Sc6Ru4Ir (Imm2)

This crystal was derived from Sc6Ir5 (Immm) by replacing 80% of the Ir by Ru in an ordered pattern.

The geometry is from r2SCAN (500 eV cutoff) under symmetry constraints. Values from the hybrid HSE06 and PBEsol follow a separate relaxation.

Computing times, on virtual CPUs of a shared AMD EPYC server
Method | k-points | One run
r2SCAN | 7×7×7 | 2.6 min on 1 CPU
PBEsol | 7×7×7 | 1.8 min on 1 CPU
r2SCAN+SOC | 7×7×7 | 83 s on 4 CPUs
HSE06 | 7×7×7 | 79 s on 12 CPUs
One run is the wall time to compute the 11-atom cell from scratch, at fixed geometry with those k-points, plus any analysis of its bands, orbitals and charges, which differs between methods.

HSE06 tends to make a metal's bands too wide and its moments too large, so a GGA is often nearer to measurement. The density of states is a broadened average over interpolated bands, and can be 20% or more from the value at the Fermi level itself.

{"space_group": "Imm2 (No. 44)", "abc_angstrom": [4.544, 6.365, 13.46], "angles": [90, 90, 90], "sites": [["Sc", "4d", 0, 0.25, 0.0013], ["Sc", "4d", 0, 0.2509, 0.6661], ["Sc", "4d", 0, 0.249, 0.3327], ["Ru", "2b", 0, 0.5, 0.499], ["Ir", "2a", 0, 0, 0.8358], ["Ru", "2a", 0, 0, 0.1639], ["Ru", "2b", 0, 0.5, 0.1698], ["Ru", "2b", 0.5, 0, 0.3313]]}

Formation energy (eV/atom): r2SCAN gives −0.625, HSE06 gives −0.731, PBEsol gives −0.537
Volume per atom (Å³): r2SCAN gives 17.70, HSE06 gives 17.65, PBEsol gives 17.24
Bulk modulus (GPa): r2SCAN gives 128, PBEsol gives 133
Density of states within 0.4 eV of E_F (states/eV per atom): r2SCAN gives 0.58, HSE06 gives 0.44, PBEsol gives 0.64
Shear modulus (GPa): r2SCAN gives 42, PBEsol gives 44
Debye temperature from elasticity (K): r2SCAN gives 306, PBEsol gives 313

It has no band gap in r2SCAN, and the states at the Fermi level are mainly Sc d and Ru d. It has none in HSE06 either.

At 0 K, PBEsol finds no imaginary vibration at the zone centre.